ScAl5As5Se (P1)

This crystal was built from Sc6As5Se (C2/m) by replacing 83.3% of the Sc by Al in an ordered pattern.

How was it computed?
We optimised the atoms and lattice with plane-wave PBEsol. For comparison we relaxed it with the hybrid HISS and the machine-learned potential MACE-MPA-0.

Computing times, on virtual CPUs of a shared Intel Xeon server
Method | k-points | One run
PBEsol | 6×6×5 | 3.8 min on 1 CPU
r2SCAN | 6×6×5 | 3.3 min on 1 CPU
HISS | 6×6×5 | 3.4 min on 8 CPUs
MACE-MPA-0 | n/a | under 1 s on 1 CPU
One run is the wall time to compute the 12-atom cell from scratch, at fixed geometry with those k-points, plus any analysis of its bands, orbitals and charges, which differs between methods.

HISS tends to make a metal's bands too wide and its moments too large, so a GGA is often nearer to measurement. HISS is a doubly range-separated hybrid on PBE, with exact exchange only at middle range. The density of states is a broadened average over interpolated bands, and can be 20% or more from the value at the Fermi level itself.

Where are the atoms?
Triclinic, P1 (No. 1), with a = 6.484 Å, b = 6.490 Å, c = 6.492 Å, α = 99.8°, β = 119.9°, γ = 99.6°
Al (0.761, 0.252, 0.759), (0.242, 0.754, 0.244), (0.930, 0.759, 0.585), (0.415, 0.242, 0.070), (0.588, 0.760, 0.928)
Sc (0.070, 0.243, 0.414)
As (0.995, 0.993, 0.987), (0.345, 0.992, 0.667), (0.651, 0.993, 0.336), (0.174, 0.507, 0.848), (0.825, 0.508, 0.161)
Se (0.503, 0.498, 0.500)

What is known of its stability?
At 0 K, r2SCAN in a DFT program finds no imaginary vibration at the zone centre. Its PBEsol energy of mixing from Sc6As5Se and Al6As5Se in the C2/m structure is +45 meV/atom.

What does the calculation predict?
Property | PBEsol | HISS | MACE-MPA-0
Formation energy (eV/atom) | −0.471 | n/a | −0.439
Volume per atom (Å³) | 18.59 | 18.56 | 19.00
Bulk modulus (GPa) | 88 | n/a | 79
Density of states within 0.4 eV of E_F (states/eV per atom) | 0.21 | 0.12 | n/a
Shear modulus (GPa) | 49 | n/a | 41
Debye temperature from elasticity (K) | 404 | n/a | 372

It has no band gap in PBEsol, and the states at the Fermi level are mainly Al s and As p. It has none in HISS either.